MgZrPdAg (F-43m)

This crystal was modelled from MgZrAuAg (F-43m) by replacing Au by Pd.

Our DFT code relaxed the cell in r2SCAN, with our DFT code's soft PAW datasets, plane waves to 500 eV, Gaussian smearing of 0.1 eV. A copy was also relaxed with the hybrid HSE06 (our DFT code).

Computing times, on virtual CPUs of a shared AMD EPYC server
Method | k-points | One run
r2SCAN (our DFT code) | 10×10×10 | 20 s on 1 CPU
TM (VASP) | 10×10×10 | not given
r2SCAN+SOC (our DFT code) | 10×10×10 | 46 s on 1 CPU
HSE06 (our DFT code) | 8×8×8 | 34 s on 4 CPUs
HISS+SOC (our DFT code) | 8×8×8 | 97 s on 12 CPUs
One run is the wall time to compute the 4-atom cell from scratch, at fixed geometry with those k-points, plus any analysis of its bands, orbitals and charges, which differs between methods.

The plasma energy is the unscreened one, from the bands' slopes on the Fermi surface, which was sampled on a fine grid of its own, and not on the k-mesh. It is not the plasmon's energy, which is shifted by transitions between bands. Among metals that have been measured, Drude fits to optical data mostly come within 10% of such values for simple and noble metals. They are up to about 40% lower for transition metals and their compounds, and lower still for strongly correlated ones. The resistivity is only the part that phonons cause in a perfect, ordered crystal, by the Boltzmann equation with harmonic phonons and no thermal expansion. In tests, half of 74 compounds measured 1.1 to 2 times r2SCAN's value, or 1.2 to 2.1 times PBEsol's, in part from their defects. A quarter measured more, carbides often several times as much, and a few about a third less than was computed. With a mean free path under about 3 nm a real metal's resistivity begins to saturate. That is left out, and may be why PBEsol puts titanium's and vanadium's about 25% high. Vanadium's is 60% high in r2SCAN, which makes its coupling too strong. HSE06 tends to make a metal's bands too wide and its moments too large, so a GGA is often nearer to measurement.

Property | r2SCAN | HSE06
Formation energy (eV/atom) | −0.399 | −0.440
Volume per atom (Å³) | 18.12 | 18.18
Resistivity from phonons at 300 K (mean over directions), in μΩ cm | 38.8 | n/a
Drude plasma energy (mean over directions), in eV | 4.64 | n/a

It has no band gap in r2SCAN, and the states at the Fermi level are mainly Zr d. It has none in HSE06 or HISS+SOC either.

At 0 K, r2SCAN finds no imaginary vibration in a supercell of 256 atoms.

data_MgZrPdAg
_symmetry_space_group_name_H-M 'F-43m'
_symmetry_Int_Tables_number 216
_cell_length_a 6.619
_cell_length_b 6.619
_cell_length_c 6.619
_cell_angle_alpha 90
_cell_angle_beta 90
_cell_angle_gamma 90
loop_
_atom_site_label
_atom_site_fract_x
_atom_site_fract_y
_atom_site_fract_z
Mg1 0 0 0
Zr1 0 0 0.5
Ag1 0.25 0.25 0.25
Pd1 0.25 0.25 0.75